Relaxed structures: In8Te3Se3S2

A uniaxial stress strained In8Te3Se3S2 along [1-100]. Positive strain is tensile. The atoms and the rest of the lattice relaxed, so that the only stress is the imposed one.

In8Te3Se3S2 (P3m1), relaxed in PBE+D3(BJ) (VASP):
{"group": "P3m1", "cell": {"a": 4.109, "c": 33.724}, "sites": [["In", "1b", "1/3", "2/3", 0.0827], ["In", "1b", "1/3", "2/3", 0.1654], ["In", "1b", "1/3", "2/3", 0.5891], ["In", "1b", "1/3", "2/3", 0.6717], ["In", "1c", "2/3", "1/3", 0.3322], ["In", "1c", "2/3", "1/3", 0.4154], ["In", "1c", "2/3", "1/3", 0.8256], ["In", "1c", "2/3", "1/3", 0.9084], ["S", "1b", "1/3", "2/3", 0.3011], ["S", "1b", "1/3", "2/3", 0.7946], ["Se", "1b", "1/3", "2/3", 0.4523], ["Se", "1c", "2/3", "1/3", 0.0456], ["Se", "1c", "2/3", "1/3", 0.7084], ["Te", "1b", "1/3", "2/3", 0.9532], ["Te", "1c", "2/3", "1/3", 0.2101], ["Te", "1c", "2/3", "1/3", 0.5441]]}

In8Te3Se3S2 (P3m1), -2.4% uniaxial strain along [1-100], relaxed in PBE+D3(BJ) (VASP):
{"group": "Cm", "cell": {"a": 6.947, "b": 4.138, "c": 33.911, "beta": 90.01}, "sites": [["In", "2a", 0.1608, 0.5, 0.6677], ["In", "2a", 0.1611, 0.5, 0.1738], ["In", "2a", 0.1625, 0.5, 0.585], ["In", "2a", 0.1652, 0.5, 0.0915], ["In", "2a", 0.3359, 0, 0.4108], ["In", "2a", 0.3367, 0, 0.8349], ["In", "2a", 0.338, 0, 0.3287], ["In", "2a", 0.3387, 0, 0.917], ["S", "2a", 0.3242, 0, 0.6993], ["S", "2a", 0.3247, 0, 0.2053], ["Se", "2a", 0.1752, 0.5, 0.2916], ["Se", "2a", 0.1759, 0.5, 0.9545], ["Se", "2a", 0.3251, 0, 0.5477], ["Te", "2a", 0.1741, 0.5, 0.4561], ["Te", "2a", 0.1749, 0.5, 0.7899], ["Te", "2a", 0.3269, 0, 0.0463]]}

In8Te3Se3S2 (P3m1), -1.2% uniaxial strain along [1-100], relaxed in PBE+D3(BJ) (VASP):
{"group": "Cm", "cell": {"a": 7.032, "b": 4.122, "c": 33.828, "beta": 90.0}, "sites": [["In", "2a", 0.1654, 0.5, 0.8259], ["In", "2a", 0.166, 0.5, 0.3323], ["In", "2a", 0.1669, 0.5, 0.4152], ["In", "2a", 0.1675, 0.5, 0.9084], ["In", "2a", 0.3329, 0, 0.5891], ["In", "2a", 0.3329, 0, 0.1652], ["In", "2a", 0.3339, 0, 0.0829], ["In", "2a", 0.3339, 0, 0.6715], ["S", "2a", 0.3306, 0, 0.7946], ["S", "2a", 0.331, 0, 0.301], ["Se", "2a", 0.1691, 0.5, 0.0455], ["Se", "2a", 0.1691, 0.5, 0.7084], ["Se", "2a", 0.3317, 0, 0.4524], ["Te", "2a", 0.1686, 0.5, 0.544], ["Te", "2a", 0.1687, 0.5, 0.2101], ["Te", "2a", 0.3318, 0, 0.9534]]}

In8Te3Se3S2 (P3m1), +1.2% uniaxial strain along [1-100], relaxed in PBE+D3(BJ) (VASP):
{"group": "Cm", "cell": {"a": 7.203, "b": 4.098, "c": 33.603, "beta": 90.0}, "sites": [["In", "2a", 0.1664, 0.5, 0.1655], ["In", "2a", 0.1665, 0.5, 0.589], ["In", "2a", 0.1673, 0.5, 0.0826], ["In", "2a", 0.1674, 0.5, 0.672], ["In", "2a", 0.3322, 0, 0.8253], ["In", "2a", 0.3325, 0, 0.332], ["In", "2a", 0.3334, 0, 0.4155], ["In", "2a", 0.3338, 0, 0.9085], ["S", "2a", 0.1642, 0.5, 0.7946], ["S", "2a", 0.1645, 0.5, 0.3012], ["Se", "2a", 0.1649, 0.5, 0.4523], ["Se", "2a", 0.3356, 0, 0.0456], ["Se", "2a", 0.3358, 0, 0.7085], ["Te", "2a", 0.165, 0.5, 0.9531], ["Te", "2a", 0.3352, 0, 0.2101], ["Te", "2a", 0.3353, 0, 0.5442]]}

In8Te3Se3S2 (P3m1), +2.4% uniaxial strain along [1-100], relaxed in PBE+D3(BJ) (VASP):
{"group": "Cm", "cell": {"a": 7.288, "b": 4.09, "c": 33.46, "beta": 90.01}, "sites": [["In", "2a", 0.1672, 0.5, 0.8343], ["In", "2a", 0.1674, 0.5, 0.411], ["In", "2a", 0.169, 0.5, 0.3276], ["In", "2a", 0.1691, 0.5, 0.9177], ["In", "2a", 0.3303, 0, 0.1751], ["In", "2a", 0.3306, 0, 0.6682], ["In", "2a", 0.3322, 0, 0.5842], ["In", "2a", 0.3334, 0, 0.0916], ["S", "2a", 0.1612, 0.5, 0.2055], ["S", "2a", 0.1615, 0.5, 0.6986], ["Se", "2a", 0.1622, 0.5, 0.5477], ["Se", "2a", 0.3388, 0, 0.2914], ["Se", "2a", 0.3388, 0, 0.9544], ["Te", "2a", 0.1625, 0.5, 0.0471], ["Te", "2a", 0.3379, 0, 0.7899], ["Te", "2a", 0.3381, 0, 0.4556]]}

In8Te3Se3S2 (P3m1), +2.4% uniaxial strain along [1-100], other dimensions held, relaxed in PBE+D3(BJ) (VASP):
{"group": "Cm", "cell": {"a": 7.288, "b": 4.109, "c": 33.723, "beta": 90.0}, "sites": [["In", "2a", 0.1666, 0.5, 0.8344], ["In", "2a", 0.167, 0.5, 0.4109], ["In", "2a", 0.1682, 0.5, 0.9173], ["In", "2a", 0.1683, 0.5, 0.328], ["In", "2a", 0.331, 0, 0.1749], ["In", "2a", 0.3314, 0, 0.6679], ["In", "2a", 0.3329, 0, 0.5845], ["In", "2a", 0.3336, 0, 0.0918], ["S", "2a", 0.1624, 0.5, 0.205], ["S", "2a", 0.1627, 0.5, 0.6981], ["Se", "2a", 0.1635, 0.5, 0.5483], ["Se", "2a", 0.3374, 0, 0.9537], ["Se", "2a", 0.3377, 0, 0.292], ["Te", "2a", 0.1635, 0.5, 0.0477], ["Te", "2a", 0.3367, 0, 0.7904], ["Te", "2a", 0.337, 0, 0.4551]]}
